Relaxed structures: Y3Pt2Si3

Films of Y3Pt2Si3 were cut with (010) or (110) faces. Each has the bulk's composition, and bare surfaces. Indices refer to the conventional cell of the ordered crystal (Cmcm). The in-plane lattice was held at the bulk's, and all atoms relaxed.

Y3Pt2Si3 (Cmcm), relaxed in PBEsol:
{"group": "Cmcm", "cell": {"a": 4.238, "b": 10.258, "c": 14.002}, "sites": [["Pt", "8f", 0, 0.3021, 0.1004], ["Si", "4c", 0, 0.1654, 0.25], ["Si", "8f", 0, 0.1148, 0.5347], ["Y", "4c", 0, 0.1307, 0.75], ["Y", "8f", 0, 0.4112, 0.6117]]}

The (010) surface of Y3Pt2Si3 (Cmcm), 10.3 Å film, relaxed in r2SCAN:
32
Lattice="14.2068 0 0 0 4.2665 0 0 0 21.4375" pbc="T T F"
Y 3.552 0 6.661
Y 8.63 2.133 6.666
Y 12.68 2.133 6.666
Si 0.464 0 6.811
Si 6.639 0 6.811
Pt 1.544 2.133 7.285
Pt 5.559 2.133 7.285
Si 10.655 0 7.391
Pt 8.505 0 8.786
Pt 12.805 0 8.786
Si 3.552 2.133 8.755
Y 10.655 2.133 9.545
Y 1.554 0 9.596
Y 5.549 0 9.596
Si 7.747 2.133 9.742
Si 13.563 2.133 9.742
Si 0.644 2.133 11.695
Si 6.46 2.133 11.695
Y 8.657 0 11.841
Y 12.653 0 11.841
Y 3.552 2.133 11.893
Pt 1.402 0 12.652
Pt 5.702 0 12.652
Si 10.655 2.133 12.683
Si 3.552 0 14.046
Pt 8.647 2.133 14.153
Pt 12.663 2.133 14.153
Si 7.568 0 14.626
Si 13.743 0 14.626
Y 10.655 0 14.776
Y 1.527 2.133 14.772
Y 5.577 2.133 14.772

The (010) surface of Y3Pt2Si3 (Cmcm), 10.3 Å film, relaxed in PBEsol:
32
Lattice="14.0018 0 0 0 4.2379 0 0 0 21.4375" pbc="T T F"
Y 8.528 2.119 6.627
Y 12.475 2.119 6.627
Y 3.5 0 6.781
Si 0.442 0 6.889
Si 6.559 0 6.889
Si 10.501 0 7.345
Pt 1.469 2.119 7.436
Pt 5.532 2.119 7.436
Pt 8.397 0 8.756
Pt 12.606 0 8.756
Si 3.5 2.119 8.861
Y 10.501 2.119 9.49
Si 7.546 2.119 9.645
Si 13.457 2.119 9.645
Y 1.564 0 9.693
Y 5.437 0 9.693
Y 8.565 0 11.745
Y 12.438 0 11.745
Si 0.545 2.119 11.792
Si 6.456 2.119 11.792
Y 3.5 2.119 11.948
Si 10.501 2.119 12.576
Pt 1.396 0 12.681
Pt 5.605 0 12.681
Pt 8.47 2.119 14.001
Pt 12.533 2.119 14.001
Si 3.5 0 14.092
Si 7.443 0 14.548
Si 13.56 0 14.548
Y 10.501 0 14.656
Y 1.527 2.119 14.81
Y 5.474 2.119 14.81

The (110) surface of Y3Pt2Si3 (Cmcm), 7.8 Å film, relaxed in r2SCAN:
32
Lattice="14.2068 0 0 0 5.591 0 0 0 20.1351" pbc="T T F"
Y 8.481 5.49 6.655
Y 12.829 5.49 6.655
Pt 1.283 4.248 7.253
Pt 5.82 4.248 7.253
Si 7.663 2.609 7.536
Si 13.647 2.609 7.536
Si 3.552 3.506 7.475
Y 10.655 2.78 7.69
Y 3.552 0.657 8.464
Si 0.571 0.552 8.554
Si 6.532 0.552 8.554
Si 10.655 5.552 8.711
Pt 8.588 4.214 9.315
Pt 12.722 4.214 9.315
Y 1.57 3.394 9.802
Y 5.534 3.394 9.802
Y 8.673 1.491 10.333
Y 12.637 1.491 10.333
Pt 1.484 0.671 10.82
Pt 5.619 0.671 10.82
Si 3.552 4.924 11.424
Si 7.675 4.333 11.581
Si 13.636 4.333 11.581
Y 10.655 4.228 11.672
Y 3.552 2.105 12.445
Si 0.56 2.276 12.599
Si 6.543 2.276 12.599
Si 10.655 1.379 12.66
Pt 8.387 0.637 12.882
Pt 12.923 0.637 12.882
Y 1.378 4.986 13.48
Y 5.726 4.986 13.48

The (110) surface of Y3Pt2Si3 (Cmcm), 7.8 Å film, relaxed in PBEsol:
32
Lattice="14.0018 0 0 0 5.5497 0 0 0 20.1351" pbc="T T F"
Y 8.354 5.483 6.634
Y 12.649 5.483 6.634
Pt 1.256 4.182 7.31
Pt 5.744 4.182 7.31
Si 7.563 2.561 7.541
Si 13.44 2.561 7.541
Si 3.5 3.423 7.533
Y 10.501 2.784 7.607
Si 0.545 0.513 8.604
Si 6.456 0.513 8.604
Y 3.5 0.59 8.613
Si 10.501 0.007 8.656
Pt 8.42 4.237 9.248
Pt 12.583 4.237 9.248
Y 1.578 3.315 9.854
Y 5.423 3.315 9.854
Y 8.579 1.535 10.281
Y 12.424 1.535 10.281
Pt 1.419 0.612 10.887
Pt 5.582 0.612 10.887
Si 7.546 4.336 11.531
Y 10.501 4.259 11.522
Si 13.457 4.336 11.531
Si 3.5 4.842 11.479
Y 3.5 2.065 12.528
Si 10.501 1.426 12.602
Si 0.562 2.288 12.594
Si 6.439 2.288 12.594
Pt 8.257 0.667 12.826
Pt 12.745 0.667 12.826
Y 1.353 4.916 13.501
Y 5.648 4.916 13.501
